Relaxed structures: AuAgIn

Films of AuAgIn with (110) faces were cut to different thicknesses. Each has the bulk's composition, and bare surfaces. The in-plane lattice was held at the bulk's, and all atoms relaxed.

The (110) surface of AuAgIn (F-43m), 4.5 Å film, relaxed in PBEsol (GPAW):
6
Lattice="6.3745 0 0 0 4.5074 0 0 0 15.253" pbc="T T F"
Au 3.189 2.254 6.423
Ag 1.571 0 6.515
In 4.802 0 6.574
In 1.615 2.254 8.679
Ag 4.758 2.254 8.738
Au 0.002 0 8.83

The (110) surface of AuAgIn (F-43m), 6.8 Å film, relaxed in PBEsol (GPAW):
9
Lattice="6.3745 0 0 0 4.5074 0 0 0 17.506" pbc="T T F"
Au 3.202 2.254 6.462
Ag 1.664 0 6.635
In 4.7 0 6.597
Au 6.363 0 8.753
In 1.58 2.254 8.753
Ag 4.798 2.254 8.753
Ag 1.664 0 10.871
In 4.7 0 10.909
Au 3.202 2.254 11.044

The (110) surface of AuAgIn (F-43m), 9.0 Å film, relaxed in PBEsol (GPAW):
12
Lattice="6.3745 0 0 0 4.5074 0 0 0 19.7591" pbc="T T F"
Au 3.213 2.254 6.421
In 4.772 0 6.5
Ag 1.647 0 6.632
In 1.59 2.254 8.713
Au 6.331 0 8.761
Ag 4.757 2.254 8.775
Ag 1.569 0 10.984
In 4.777 0 11.046
Au 3.144 2.254 10.998
Ag 4.834 2.254 13.127
Au 0.026 0 13.338
In 1.585 2.254 13.259

The (110) surface of AuAgIn (F-43m), 11.3 Å film, relaxed in PBEsol (GPAW):
15
Lattice="6.3745 0 0 0 4.5074 0 0 0 22.0121" pbc="T T F"
In 4.772 0 6.523
Au 3.237 2.254 6.486
Ag 1.652 0 6.599
In 1.585 2.254 8.718
Au 6.359 0 8.753
Ag 4.778 2.254 8.831
Ag 1.557 0 11.006
In 4.742 0 11.006
Au 3.118 2.254 11.006
Ag 4.778 2.254 13.181
Au 6.359 0 13.259
In 1.585 2.254 13.294
Ag 1.652 0 15.413
In 4.772 0 15.489
Au 3.237 2.254 15.526
